Relaxed structures: TiMoN

Films of TiMoN with (110) faces were cut to different thicknesses. Each has the bulk's composition, and bare surfaces. The in-plane lattice was held at the bulk's, and all atoms relaxed.

TiMoN (I41md), relaxed in r2SCAN (VASP):
{"group": "I4_1md", "cell": {"a": 4.233, "c": 8.042}, "sites": [["Mo", "4a", 0, 0, 0.7417], ["N", "4a", 0, 0, 0.0012], ["Ti", "4a", 0, 0, 0.2572]]}

TiMoN (I41md), relaxed in WC (SIESTA):
{"group": "I4_1md", "cell": {"a": 4.213, "c": 8.044}, "sites": [["Mo", "4a", 0, 0, 0.7434], ["N", "4a", 0, 0, 0.0013], ["Ti", "4a", 0, 0, 0.2554]]}

The (110) surface of TiMoN (I41md), 4.4 Å film, relaxed in r2SCAN (VASP):
9
Lattice="5.0129 0.0357 0 -1.4721 4.792 0 0 0 15.9629" pbc="T T F"
N 2.639 3.645 6.495
Ti 1.129 4.759 6.577
Mo 4.157 2.443 6.702
Ti 4.934 0.094 7.981
Mo 1.869 2.342 7.981
N 0.169 3.588 7.981
Mo 2.459 0.129 9.261
Ti -0.659 2.321 9.386
N 0.857 1.215 9.468

The (110) surface of TiMoN (I41md), 4.4 Å film, relaxed in WC (SIESTA):
9
Lattice="5.0049 0.0233 0 -1.4816 4.7806 0 0 0 15.9629" pbc="T T F"
N 2.622 3.628 6.477
Ti 1.106 4.735 6.575
Mo 4.14 2.412 6.709
Ti 4.949 0.064 7.981
Mo 1.843 2.342 7.981
N 0.161 3.576 7.981
Mo 2.467 0.131 9.254
Ti -0.661 2.327 9.388
N 0.85 1.213 9.485

The (110) surface of TiMoN (I41md), 5.9 Å film, relaxed in r2SCAN (VASP):
12
Lattice="5.0129 0.0357 0 -1.4721 4.792 0 0 0 17.4444" pbc="T T F"
N 2.602 3.617 6.461
Ti 1.114 4.738 6.571
Mo 4.149 2.486 6.701
Ti -0.014 0.092 7.908
Mo 1.856 2.347 7.971
N 0.179 3.599 7.954
N 0.915 1.203 9.49
Ti -0.75 2.488 9.537
Mo 1.12 4.743 9.473
Mo 4.886 0.09 10.743
Ti 1.85 2.342 10.873
N 3.339 1.221 10.983

The (110) surface of TiMoN (I41md), 5.9 Å film, relaxed in WC (SIESTA):
12
Lattice="5.0049 0.0233 0 -1.4816 4.7806 0 0 0 17.4444" pbc="T T F"
N 2.592 3.608 6.447
Ti 1.092 4.716 6.568
Mo 4.141 2.458 6.717
Ti -0.01 0.078 7.918
Mo 1.837 2.344 7.973
N 0.177 3.597 7.964
N 0.918 1.207 9.48
Ti -0.751 2.469 9.527
Mo 1.096 4.735 9.471
Mo 4.882 0.068 10.727
Ti 1.833 2.326 10.876
N 3.333 1.217 10.997

The (110) surface of TiMoN (I41md), 7.4 Å film, relaxed in r2SCAN (VASP):
15
Lattice="5.0129 0.0357 0 -1.4721 4.792 0 0 0 18.9258" pbc="T T F"
N 2.602 3.621 6.447
Ti 1.094 4.692 6.519
Mo 4.138 2.477 6.698
Ti 4.976 0.103 7.934
Mo 1.82 2.357 7.959
N 0.171 3.615 7.961
N 0.901 1.195 9.463
Ti 4.261 2.444 9.463
Mo 1.114 4.751 9.463
N 3.386 1.2 10.965
Ti 1.695 2.429 10.991
Mo -1.403 4.761 10.967
Mo 4.192 2.55 12.228
Ti 1.165 4.788 12.407
N 2.64 3.672 12.479

The (110) surface of TiMoN (I41md), 7.4 Å film, relaxed in WC (SIESTA):
15
Lattice="5.0049 0.0233 0 -1.4816 4.7806 0 0 0 18.9258" pbc="T T F"
N 2.586 3.605 6.44
Ti 1.08 4.684 6.533
Mo 4.122 2.442 6.719
Ti 4.976 0.072 7.945
Mo 1.8 2.352 7.972
N 0.165 3.608 7.967
N 0.898 1.189 9.463
Ti 4.253 2.421 9.463
Mo 1.092 4.74 9.463
N 3.375 1.184 10.959
Ti 1.706 2.415 10.981
Mo -1.422 4.759 10.954
Mo 4.195 2.54 12.207
Ti 1.142 4.768 12.393
N 2.623 3.656 12.485
